Computed properties of ScW5 (C2/m)

ScW5 was modelled from ScMo5 (C2/m) by replacing Mo by W.

Method
The DFT code relaxed the cell in r2SCAN, with the DFT code's soft PAW datasets, plane waves to 500 eV, Gaussian smearing of 0.1 eV. A copy was also relaxed with the hybrid HSE06, PBEsol and the machine-learned potential MACE-MPA-0.

Computing times, on virtual CPUs of a shared AMD EPYC server
Method | k-points | One run
r2SCAN | 12×12×6 | 1.9 min on 1 CPU
PBEsol | 12×12×6 | 58 s on 1 CPU
r2SCAN (second run) | 12×12×6 | 67 s on 4 CPUs
HSE06 | 10×10×5 | 52 s on 6 CPUs
HISS | 10×10×5 | 52 s on 6 CPUs
MACE-MPA-0 | n/a | under 1 s on 1 CPU
One run is the wall time to compute the 6-atom cell from scratch, at fixed geometry with those k-points, plus any analysis of its bands, orbitals and charges, which differs between methods.

HSE06 tends to make a metal's bands too wide and its moments too large, so a GGA is often nearer to measurement. The density of states is a broadened average over interpolated bands, and can be 20% or more from the value at the Fermi level itself.

Structure
The crystal is monoclinic (C2/m). Its primitive cell in POSCAR format:
ScW5
1.0
5.0991 -1.5905 -0.0049
5.0991 1.5905 -0.0049
-2.0411 0 6.0909
Sc W
1 5
Direct
0 0 0
0 0 0.5
0.326 0.326 0.1689
0.674 0.674 0.8311
0.3277 0.3277 0.6559
0.6723 0.6723 0.3441

Properties
Property | r2SCAN | HSE06 | PBEsol | MACE-MPA-0
Formation energy (eV/atom) | 0.128 | 0.166 | 0.098 | 0.105
Volume per atom (Å³) | 16.46 | 16.41 | 16.15 | 16.65
Bulk modulus (GPa) | 239 | n/a | 245 | 272
Density of states at E_F (states/eV per atom) | 0.65 | 0.56 | 0.66 | n/a
Shear modulus (GPa) | 107 | n/a | 111 | 105
Debye temperature from elasticity (K) | 335 | n/a | 342 | 335
Highest phonon at Γ (cm⁻¹) | n/a | n/a | 295 | 276

It has no band gap in r2SCAN, and the states at the Fermi level are mainly W d. It has none in HSE06 or HISS either.

Stability
At 0 K, PBEsol finds no imaginary vibration at the zone centre. In r2SCAN it is unstable against its elements.